Relaxed structures: InAlSb2

A uniaxial stress strained InAlSb2 along [001]. Positive strain is tensile. The atoms and the rest of the lattice relaxed, so that the only stress is the imposed one.

InAlSb2 (P-4m2), relaxed in PBE+D4 (VASP):
{"group": "P-4m2", "cell": {"a": 4.485, "c": 6.331}, "sites": [["Al", "1c", 0.5, 0.5, 0.5], ["In", "1a", 0, 0, 0], ["Sb", "2g", 0, 0.5, 0.7323]]}

InAlSb2 (P-4m2), +0.8% uniaxial strain along [001], relaxed in PBEsol (GPAW):
{"group": "P-4m2", "cell": {"a": 4.461, "c": 6.352}, "sites": [["Al", "1c", 0.5, 0.5, 0.5], ["In", "1a", 0, 0, 0], ["Sb", "2g", 0, 0.5, 0.7341]]}

InAlSb2 (P-4m2), +0.8% uniaxial strain along [001], relaxed in PBE+D4 (VASP):
{"group": "P-4m2", "cell": {"a": 4.473, "c": 6.381}, "sites": [["Al", "1c", 0.5, 0.5, 0.5], ["In", "1a", 0, 0, 0], ["Sb", "2g", 0, 0.5, 0.7325]]}

InAlSb2 (P-4m2), +0.8% uniaxial strain along [001], relaxed in r2SCAN (VASP):
{"group": "P-4m2", "cell": {"a": 4.489, "c": 6.413}, "sites": [["Al", "1c", 0.5, 0.5, 0.5], ["In", "1a", 0, 0, 0], ["Sb", "2g", 0, 0.5, 0.7334]]}

InAlSb2 (P-4m2), +0.8% uniaxial strain along [001], relaxed in PBE (CP2K):
{"group": "P-4m2", "cell": {"a": 4.544, "c": 6.498}, "sites": [["Al", "1c", 0.5, 0.5, 0.5], ["In", "1a", 0, 0, 0], ["Sb", "2g", 0, 0.5, 0.7325]]}

InAlSb2 (P-4m2), +1.6% uniaxial strain along [001], relaxed in PBEsol (GPAW):
{"group": "P-4m2", "cell": {"a": 4.449, "c": 6.403}, "sites": [["Al", "1c", 0.5, 0.5, 0.5], ["In", "1a", 0, 0, 0], ["Sb", "2g", 0, 0.5, 0.7343]]}

InAlSb2 (P-4m2), +1.6% uniaxial strain along [001], relaxed in PBE+D4 (VASP):
{"group": "P-4m2", "cell": {"a": 4.461, "c": 6.432}, "sites": [["Al", "1c", 0.5, 0.5, 0.5], ["In", "1a", 0, 0, 0], ["Sb", "2g", 0, 0.5, 0.7326]]}

InAlSb2 (P-4m2), +1.6% uniaxial strain along [001], relaxed in r2SCAN (VASP):
{"group": "P-4m2", "cell": {"a": 4.477, "c": 6.464}, "sites": [["Al", "1c", 0.5, 0.5, 0.5], ["In", "1a", 0, 0, 0], ["Sb", "2g", 0, 0.5, 0.7335]]}

InAlSb2 (P-4m2), +1.6% uniaxial strain along [001], relaxed in PBE (CP2K):
{"group": "P-4m2", "cell": {"a": 4.532, "c": 6.55}, "sites": [["Al", "1c", 0.5, 0.5, 0.5], ["In", "1a", 0, 0, 0], ["Sb", "2g", 0, 0.5, 0.7326]]}

InAlSb2 (P-4m2), +2.4% uniaxial strain along [001], relaxed in PBEsol (GPAW):
{"group": "P-4m2", "cell": {"a": 4.437, "c": 6.453}, "sites": [["Al", "1c", 0.5, 0.5, 0.5], ["In", "1a", 0, 0, 0], ["Sb", "2g", 0, 0.5, 0.7344]]}

InAlSb2 (P-4m2), +2.4% uniaxial strain along [001], relaxed in PBE+D4 (VASP):
{"group": "P-4m2", "cell": {"a": 4.449, "c": 6.483}, "sites": [["Al", "1c", 0.5, 0.5, 0.5], ["In", "1a", 0, 0, 0], ["Sb", "2g", 0, 0.5, 0.7328]]}

InAlSb2 (P-4m2), +2.4% uniaxial strain along [001], relaxed in r2SCAN (VASP):
{"group": "P-4m2", "cell": {"a": 4.466, "c": 6.515}, "sites": [["Al", "1c", 0.5, 0.5, 0.5], ["In", "1a", 0, 0, 0], ["Sb", "2g", 0, 0.5, 0.7336]]}

InAlSb2 (P-4m2), +2.4% uniaxial strain along [001], relaxed in PBE (CP2K):
{"group": "P-4m2", "cell": {"a": 4.521, "c": 6.602}, "sites": [["Al", "1c", 0.5, 0.5, 0.5], ["In", "1a", 0, 0, 0], ["Sb", "2g", 0, 0.5, 0.7327]]}

InAlSb2 (P-4m2), +2.4% uniaxial strain along [001], other dimensions held, relaxed in PBEsol (GPAW):
{"group": "P-4m2", "cell": {"a": 4.473, "c": 6.453}, "sites": [["Al", "1c", 0.5, 0.5, 0.5], ["In", "1a", 0, 0, 0], ["Sb", "2g", 0, 0.5, 0.7345]]}

InAlSb2 (P-4m2), +2.4% uniaxial strain along [001], other dimensions held, relaxed in PBE+D4 (VASP):
{"group": "P-4m2", "cell": {"a": 4.485, "c": 6.483}, "sites": [["Al", "1c", 0.5, 0.5, 0.5], ["In", "1a", 0, 0, 0], ["Sb", "2g", 0, 0.5, 0.7327]]}

InAlSb2 (P-4m2), +2.4% uniaxial strain along [001], other dimensions held, relaxed in r2SCAN (VASP):
{"group": "P-4m2", "cell": {"a": 4.501, "c": 6.515}, "sites": [["Al", "1c", 0.5, 0.5, 0.5], ["In", "1a", 0, 0, 0], ["Sb", "2g", 0, 0.5, 0.7337]]}

InAlSb2 (P-4m2), +2.4% uniaxial strain along [001], other dimensions held, relaxed in PBE (CP2K):
{"group": "P-4m2", "cell": {"a": 4.556, "c": 6.602}, "sites": [["Al", "1c", 0.5, 0.5, 0.5], ["In", "1a", 0, 0, 0], ["Sb", "2g", 0, 0.5, 0.7328]]}
